Relaxed structures: IrPt3Ge4

One point defect at a time was put into IrPt3Ge4: Ge vacancy (next to 2 Ge, 1 Ir and 5 Pt); Pt vacancy (site 2 of 3); Ir-on-Pt antisite (site 2 of 3). The perfect cell has 32 atoms. Its lattice was held, and the atoms relaxed.

A neutral Ge vacancy (next to 2 Ge, 1 Ir and 5 Pt) in IrPt3Ge4 (Pm), 32-atom cell, relaxed in r2SCAN:
31
Lattice="-5.6258 0 -6.1596 5.681 0 -6.1573 -5.6534 -7.404 -0.0011" pbc="T T T"
Ge -3.87 -5.564 -11.636
Ge -1.676 -3.695 -10.6
Pt -5.616 -5.575 -9.914
Pt 0.037 -1.829 -9.913
Pt -2.775 -5.521 -9.257
Pt -2.742 -1.847 -9.253
Ge -4.564 -3.746 -8.553
Ge -6.527 -5.647 -7.551
Ge -0.874 -1.757 -7.55
Ge -1.001 -5.556 -7.496
Pt -2.794 -3.688 -6.791
Pt -2.806 0 -6.796
Pt 2.843 0 -6.792
Ir -5.64 -3.715 -6.222
Ir 0.013 -3.689 -6.221
Ir -0.035 0 -6.108
Ge -3.957 -5.585 -5.582
Ge 1.697 -1.819 -5.581
Ge -3.898 -1.84 -5.478
Ge 3.95 0 -4.458
Ge -1.704 -3.709 -4.441
Ge -1.758 0 -4.386
Pt -5.598 -5.513 -3.746
Pt 0.055 -1.891 -3.745
Pt -2.769 -5.557 -3.094
Pt -2.802 -1.883 -3.099
Ge -4.591 -3.658 -2.395
Ge 1.053 0 -2.389
Ge -1.028 -1.848 -1.338
Pt -2.822 -3.716 -0.633
Ir 0.011 0 -0.039

A neutral Ge vacancy (next to 2 Ge, 1 Ir and 5 Pt) in IrPt3Ge4 (Pm), 32-atom cell, relaxed in PBEsol:
31
Lattice="-5.5954 0 -6.1124 5.648 0 -6.108 -5.6217 -7.4028 -0.0022" pbc="T T T"
Ge -3.841 -5.563 -11.557
Ge -1.682 -3.694 -10.503
Pt -5.597 -5.591 -9.844
Pt 0.025 -1.812 -9.842
Pt -2.78 -5.528 -9.168
Pt -2.748 -1.848 -9.167
Ge -4.552 -3.747 -8.497
Ge -6.487 -5.646 -7.482
Ge -0.865 -1.757 -7.48
Ge -0.99 -5.555 -7.427
Pt -2.758 -3.679 -6.763
Pt -2.773 0 -6.764
Pt 2.832 0 -6.783
Ir -5.592 -3.712 -6.153
Ir 0.03 -3.691 -6.15
Ir -5.571 0 -6.134
Ir -0.015 0 -6.045
Ge -3.914 -5.579 -5.549
Ge 1.708 -1.823 -5.546
Ge -3.867 -1.84 -5.447
Ge -1.708 -3.709 -4.393
Ge 3.902 0 -4.421
Ge -1.757 0 -4.34
Pt -5.584 -5.511 -3.729
Pt 0.038 -1.891 -3.727
Pt -2.774 -5.555 -3.057
Pt -2.806 -1.875 -3.058
Ge -4.579 -3.656 -2.387
Ge 1.035 0 -2.38
Ge -1.016 -1.848 -1.317
Pt -2.785 -3.724 -0.652

A neutral Pt vacancy (site 2 of 3) in IrPt3Ge4 (Pm), 32-atom cell, relaxed in r2SCAN:
31
Lattice="-5.6258 0 -6.1596 5.681 0 -6.1573 -5.6534 -7.404 -0.0011" pbc="T T T"
Ge -3.803 -5.553 -11.597
Ge -1.719 -3.841 -10.621
Pt -5.547 -5.553 -9.894
Pt 0.079 -1.853 -9.911
Pt -2.733 -2.006 -9.265
Ge -4.55 -7.375 -8.554
Ge -4.55 -3.731 -8.554
Ge -1.079 -5.553 -7.57
Ge -6.643 -5.553 -7.504
Ge -0.96 -1.862 -7.481
Pt -2.79 -0.035 -6.886
Pt -2.778 -7.373 -6.817
Pt -2.778 -3.733 -6.817
Ir -5.612 -7.4 -6.17
Ir 0.01 -7.362 -6.168
Ir -5.612 -3.706 -6.17
Ir 0.01 -3.744 -6.168
Ge -3.895 -5.553 -5.497
Ge 1.729 -1.868 -5.546
Ge -3.925 -1.834 -5.547
Ge -7.4 -7.265 -4.463
Ge -1.732 -3.665 -4.424
Ge 3.921 -0.037 -4.423
Pt 0.051 -1.849 -3.753
Pt -5.692 -5.553 -3.736
Pt -2.795 -5.553 -3.11
Pt -2.761 -1.696 -3.106
Ge -4.622 -7.399 -2.38
Ge -4.622 -3.707 -2.38
Ge -0.988 -1.84 -1.322
Pt -2.817 -3.667 -0.728

A neutral Pt vacancy (site 2 of 3) in IrPt3Ge4 (Pm), 32-atom cell, relaxed in PBEsol:
31
Lattice="-5.5954 0 -6.1124 5.648 0 -6.108 -5.6217 -7.4028 -0.0022" pbc="T T T"
Ge -3.783 -5.552 -11.525
Ge -1.725 -3.836 -10.518
Pt -5.536 -5.552 -9.832
Pt 0.057 -1.854 -9.846
Pt -2.74 -1.986 -9.176
Ge -4.535 -7.373 -8.497
Ge -4.535 -3.732 -8.497
Ge -1.085 -5.552 -7.52
Ge -6.597 -5.552 -7.43
Ge -0.945 -1.861 -7.41
Pt -2.749 -7.383 -6.779
Pt -2.749 -3.721 -6.779
Pt -2.756 -0.031 -6.842
Ir -5.567 -7.399 -6.106
Ir 0.022 -7.349 -6.11
Ir 0.022 -3.756 -6.11
Ir -5.567 -3.705 -6.106
Ge -3.857 -5.552 -5.47
Ge 1.727 -1.874 -5.51
Ge -3.895 -1.827 -5.512
Ge -7.373 -7.268 -4.41
Ge -1.734 -3.668 -4.377
Ge 3.888 -0.033 -4.375
Pt -5.662 -5.552 -3.729
Pt 0.031 -1.847 -3.736
Pt -2.792 -5.552 -3.068
Pt -2.766 -1.715 -3.065
Ge -4.6 -7.397 -2.375
Ge -4.6 -3.707 -2.375
Ge -0.971 -1.84 -1.3
Pt -2.783 -3.671 -0.732

A neutral Ir-on-Pt antisite (site 2 of 3) in IrPt3Ge4 (Pm), 32-atom cell, relaxed in r2SCAN:
32
Lattice="-5.6258 0 -6.1596 5.681 0 -6.1573 -5.6534 -7.404 -0.0011" pbc="T T T"
Ge -3.829 -5.553 -11.644
Ge -1.717 -3.719 -10.582
Pt -5.599 -5.553 -9.933
Pt 0.072 -1.84 -9.927
Ir -2.756 -5.553 -9.26
Pt -2.745 -1.83 -9.234
Ge -4.559 -7.382 -8.559
Ge -4.559 -3.724 -8.559
Ge -6.64 -5.553 -7.486
Ge -1.009 -5.553 -7.515
Ge -0.967 -1.849 -7.478
Pt -2.796 -3.696 -6.833
Pt -2.796 -0.002 -6.833
Pt 2.857 -0.006 -6.832
Ir -5.648 -7.398 -6.167
Ir -5.648 -3.708 -6.167
Ir 0.026 -3.724 -6.183
Ge -3.911 -5.553 -5.541
Ge 1.744 -1.853 -5.528
Ge -3.91 -1.849 -5.53
Ge -1.727 -3.7 -4.455
Ge 3.926 -0.002 -4.454
Ge -7.398 -7.387 -4.425
Pt -5.602 -5.553 -3.768
Pt 0.044 -1.862 -3.768
Pt -2.779 -5.553 -3.09
Pt -2.773 -1.872 -3.076
Ge -4.613 -3.699 -2.387
Ge 1.041 -0.003 -2.386
Ge -0.994 -1.853 -1.32
Pt -2.824 -3.7 -0.674
Ir -5.655 -7.382 -0.025

A neutral Ir-on-Pt antisite (site 2 of 3) in IrPt3Ge4 (Pm), 32-atom cell, relaxed in PBEsol:
32
Lattice="-5.5954 0 -6.1124 5.648 0 -6.108 -5.6217 -7.4028 -0.0022" pbc="T T T"
Ge -3.8 -5.552 -11.563
Ge -1.719 -3.716 -10.49
Pt -5.589 -5.552 -9.868
Pt 0.051 -1.84 -9.861
Ir -2.759 -5.552 -9.173
Pt -2.752 -1.833 -9.149
Ge -4.544 -7.38 -8.503
Ge -4.544 -3.724 -8.503
Ge -6.595 -5.552 -7.42
Ge -0.996 -5.552 -7.446
Ge -0.954 -1.849 -7.411
Pt -2.763 -3.692 -6.795
Pt -2.763 0 -6.796
Pt 2.859 -0.009 -6.793
Ir -5.599 -7.398 -6.107
Ir -5.599 -3.706 -6.107
Ir 0.041 -3.725 -6.118
Ge -3.876 -5.552 -5.511
Ge 1.745 -1.855 -5.495
Ge -3.877 -1.847 -5.497
Ge -7.367 -7.388 -4.382
Ge -1.732 -3.699 -4.41
Ge 3.89 -0.002 -4.407
Pt -5.587 -5.552 -3.753
Pt 0.025 -1.862 -3.751
Pt -2.784 -5.552 -3.052
Pt -2.778 -1.869 -3.038
Ge -4.596 -3.699 -2.379
Ge 1.026 -0.002 -2.377
Ge -0.981 -1.852 -1.3
Pt -2.789 -3.701 -0.685
Ir -5.607 -7.379 -0.01
